Relaxed structures: HgSiNP

A uniaxial stress strained HgSiNP along [11-20]. Positive strain is tensile. Indices refer to the conventional cell of the ordered crystal (P3m1). The atoms and the rest of the lattice relaxed, so that the only stress is the imposed one.

HgSiNP (P3m1), -1.5% uniaxial strain along [11-20], relaxed in PBE (VASP):
{"group": "Cm", "cell": {"a": 6.332, "b": 3.584, "c": 6.206, "beta": 90.14}, "sites": [["Hg", "2a", 0.3321, 0, 0.986], ["N", "2a", 0.0027, 0, 0.8215], ["P", "2a", 0.3316, 0, 0.3891], ["Si", "2a", 0.0002, 0, 0.5514]]}

HgSiNP (P3m1), -0.75% uniaxial strain along [11-20], relaxed in PBE (VASP):
{"group": "Cm", "cell": {"a": 6.317, "b": 3.611, "c": 6.199, "beta": 90.07}, "sites": [["Hg", "2a", 0.3327, 0, 0.9855], ["N", "2a", 0.0013, 0, 0.8218], ["P", "2a", 0.3325, 0, 0.3893], ["Si", "2a", 0.0001, 0, 0.5514]]}

HgSiNP (P3m1), +0.75% uniaxial strain along [11-20], relaxed in PBE (VASP):
{"group": "Cm", "cell": {"a": 6.287, "b": 3.666, "c": 6.185, "beta": 90.07}, "sites": [["Hg", "2a", 0.1661, 0.5, 0.9845], ["N", "2a", 0.0014, 0, 0.8225], ["P", "2a", 0.1658, 0.5, 0.3897], ["Si", "2a", 0.0001, 0, 0.5513]]}

HgSiNP (P3m1), +1.5% uniaxial strain along [11-20], relaxed in PBE (VASP):
{"group": "Cm", "cell": {"a": 6.27, "b": 3.693, "c": 6.179, "beta": 90.12}, "sites": [["Hg", "2a", 0.1653, 0.5, 0.984], ["N", "2a", 0.0027, 0, 0.8228], ["P", "2a", 0.165, 0.5, 0.3899], ["Si", "2a", 0.0002, 0, 0.5513]]}

HgSiNP (P3m1), +1.5% uniaxial strain along [11-20], other dimensions held, relaxed in PBE (VASP):
{"group": "Cm", "cell": {"a": 6.302, "b": 3.693, "c": 6.192, "beta": 90.0}, "sites": [["Hg", "2a", 0.1653, 0.5, 0.9837], ["N", "2a", 0.002, 0, 0.8227], ["P", "2a", 0.1657, 0.5, 0.3902], ["Si", "2a", 0.0003, 0, 0.5515]]}
